Relaxed structures: InTaO4

In InTaO4, one In atom in 4 was replaced by Ni or Au. All runs used one cell of 24 atoms, in which the atoms and the lattice relaxed.

InTaO4 (P2/c), relaxed in HSEsol:
{"group": "P2/c", "cell": {"a": 4.806, "b": 5.749, "c": 5.126, "beta": 91.29}, "sites": [["In", "2f", 0.5, 0.1768, 0.75], ["O", "4g", 0.2142, 0.3969, 0.9357], ["O", "4g", 0.2605, 0.1202, 0.401], ["Ta", "2e", 0, 0.327, 0.25]]}

Ni substituting for In in InTaO4 (P2/c), 1 in 4, spin-polarized, relaxed in HSE06:
24
Lattice="-4.6674 0 -5.1574 4.8543 0 -5.0949 4.7608 -5.7458 0.0312" pbc="T T T"
Ta 2.544 -3.874 -8.955
In 0.157 -0.979 -8.895
O 3.798 -4.99 -8.081
O 3.536 -2.237 -8.034
O 1.468 -3.444 -7.36
O 1.253 -0.641 -7.097
Ni 4.878 -4.775 -6.376
Ta 2.52 -1.88 -6.409
O -1.02 -0.641 -5.718
O 3.721 -0.706 -5.56
O 3.551 -3.563 -5.504
O -1.234 -3.444 -5.455
O 1.47 -2.314 -4.785
O 5.957 -4.99 -4.672
O 6.219 -2.237 -4.719
O 1.232 -5.076 -4.621
In 0.077 -0.979 -3.921
Ta 2.45 -3.886 -3.829
O 3.669 -5.076 -3.037
O 3.431 -2.314 -2.873
O 1.35 -3.563 -2.154
O 1.18 -0.706 -2.098
In 4.784 -4.753 -1.25
Ta 2.381 -1.88 -1.249

Ni substituting for In in InTaO4 (P2/c), 1 in 4, spin-polarized, relaxed in PBEsol (doubtful):
24
Lattice="-4.6274 0 -5.094 4.891 0 -5.1032 4.7592 -5.7393 -0.0046" pbc="T T T"
Ta 2.61 -3.874 -8.925
In 0.251 -0.994 -8.823
O 3.896 -4.958 -7.972
O 3.589 -2.252 -8.015
O 1.505 -3.429 -7.361
O 1.328 -0.625 -7.041
Ni 4.924 -4.845 -6.378
Ta 2.597 -1.901 -6.364
O -0.999 -0.625 -5.705
O 3.574 -3.528 -5.479
O 3.755 -0.669 -5.518
O -1.176 -3.429 -5.385
O 5.952 -4.958 -4.784
O 1.481 -2.316 -4.78
O 6.259 -2.252 -4.741
O 1.263 -5.096 -4.602
In 0.079 -0.994 -3.923
Ta 2.478 -3.88 -3.826
O 3.694 -5.096 -3.051
O 3.476 -2.316 -2.873
O 1.383 -3.528 -2.174
O 1.202 -0.669 -2.134
In 4.792 -4.734 -1.279
Ta 2.36 -1.901 -1.289

Ni substituting for In in InTaO4 (P2/c), 1 in 4, spin-polarized, relaxed in r2SCAN:
24
Lattice="-4.6814 0 -5.1767 4.8486 0 -5.0956 4.765 -5.7592 0.0405" pbc="T T T"
Ta 2.529 -3.89 -8.968
In 0.138 -0.977 -8.909
O 3.779 -5.011 -8.107
O 3.533 -2.243 -8.043
O 1.456 -3.452 -7.363
O 1.247 -0.638 -7.111
Ni 4.87 -4.77 -6.38
Ta 2.505 -1.876 -6.424
O -1.038 -0.638 -5.729
O 3.714 -0.71 -5.563
O 3.553 -3.572 -5.507
O -1.247 -3.452 -5.477
O 1.459 -2.324 -4.791
O 5.96 -5.011 -4.653
O 6.206 -2.243 -4.717
O 1.234 -5.092 -4.633
In 0.071 -0.977 -3.932
Ta 2.445 -3.891 -3.832
O 3.656 -5.092 -3.03
O 3.432 -2.324 -2.872
O 1.337 -3.572 -2.156
O 1.177 -0.71 -2.101
In 4.786 -4.77 -1.244
Ta 2.385 -1.876 -1.24

Au substituting for In in InTaO4 (P2/c), 1 in 4, relaxed in HSE06:
24
Lattice="-4.6628 0 -5.0897 5.0258 0 -5.1873 4.8443 -5.8645 -0.0488" pbc="T T T"
Ta 2.74 -3.868 -9.017
In 0.33 -1.042 -8.993
O 4.024 -5.064 -8.154
O 3.73 -2.326 -8.073
O 1.651 -3.563 -7.409
O 1.451 -0.794 -7.251
Au 5.071 -4.898 -6.472
Ta 2.666 -1.952 -6.414
O 3.876 -0.699 -5.662
O -0.997 -0.794 -5.596
O 3.615 -3.518 -5.471
O -1.197 -3.563 -5.438
O 6.413 -2.326 -4.871
O 6.118 -5.064 -4.79
O 1.545 -2.307 -4.825
O 1.317 -5.152 -4.641
Ta 2.558 -3.948 -3.878
In 0.123 -1.042 -3.854
O 3.799 -5.152 -3.115
O 3.572 -2.307 -2.931
O 1.502 -3.518 -2.286
O 1.241 -0.699 -2.095
In 4.89 -4.824 -1.333
Ta 2.451 -1.952 -1.342

Au substituting for In in InTaO4 (P2/c), 1 in 4, relaxed in PBEsol:
24
Lattice="-4.6663 0 -5.1019 5.0087 0 -5.1806 4.8375 -5.8626 -0.0393" pbc="T T T"
Ta 2.718 -3.876 -9.017
In 0.309 -1.038 -9
O 3.997 -5.077 -8.161
O 3.716 -2.332 -8.072
O 1.631 -3.552 -7.405
O 1.44 -0.782 -7.253
Au 5.052 -4.908 -6.466
Ta 2.654 -1.955 -6.415
O 3.856 -0.685 -5.66
O -1.012 -0.782 -5.6
O 3.615 -3.509 -5.47
O -1.203 -3.552 -5.448
O 6.387 -2.332 -4.86
O 6.106 -5.077 -4.771
O 1.529 -2.316 -4.825
O 1.31 -5.157 -4.642
Ta 2.547 -3.943 -3.876
In 0.119 -1.038 -3.853
O 3.784 -5.157 -3.11
O 3.565 -2.316 -2.926
O 1.479 -3.509 -2.281
O 1.239 -0.685 -2.091
In 4.88 -4.82 -1.325
Ta 2.44 -1.955 -1.336

Au substituting for In in InTaO4 (P2/c), 1 in 4, relaxed in r2SCAN:
24
Lattice="-4.6722 0 -5.1051 5.0239 0 -5.1919 4.848 -5.8652 -0.0434" pbc="T T T"
Ta 2.732 -3.874 -9.032
In 0.318 -1.041 -9.012
O 4.011 -5.083 -8.178
O 3.732 -2.332 -8.083
O 1.643 -3.56 -7.42
O 1.455 -0.787 -7.271
Au 5.068 -4.906 -6.479
Ta 2.665 -1.948 -6.424
O 3.871 -0.686 -5.671
O -1.015 -0.787 -5.6
O -1.203 -3.56 -5.452
O 3.623 -3.507 -5.471
O 6.404 -2.332 -4.875
O 6.125 -5.083 -4.78
O 1.535 -2.31 -4.838
O 1.317 -5.159 -4.65
Ta 2.556 -3.952 -3.883
In 0.122 -1.041 -3.859
O 3.795 -5.159 -3.116
O 3.577 -2.31 -2.928
O 1.489 -3.507 -2.295
O 1.241 -0.686 -2.095
In 4.892 -4.82 -1.331
Ta 2.447 -1.948 -1.342

Au substituting for In in InTaO4 (P2/c), 1 in 4, relaxed in HSEsol:
24
Lattice="-4.6357 0 -5.062 4.9836 0 -5.1472 4.8096 -5.8114 -0.0426" pbc="T T T"
Ta 2.709 -3.84 -8.954
In 0.317 -1.032 -8.935
O 3.989 -5.022 -8.09
O 3.697 -2.307 -8.018
O 1.626 -3.526 -7.355
O 1.429 -0.78 -7.202
Au 5.027 -4.858 -6.423
Ta 2.64 -1.932 -6.369
O -0.994 -0.78 -5.559
O 3.84 -0.679 -5.617
O -1.191 -3.526 -5.406
O 3.588 -3.487 -5.435
O 6.065 -5.022 -4.756
O 1.524 -2.29 -4.788
O 6.357 -2.307 -4.829
O 1.3 -5.116 -4.61
Ta 2.535 -3.916 -3.85
In 0.118 -1.032 -3.827
O 3.771 -5.116 -3.089
O 3.547 -2.29 -2.911
O 1.482 -3.487 -2.265
O 1.231 -0.679 -2.082
In 4.853 -4.78 -1.319
Ta 2.43 -1.932 -1.33
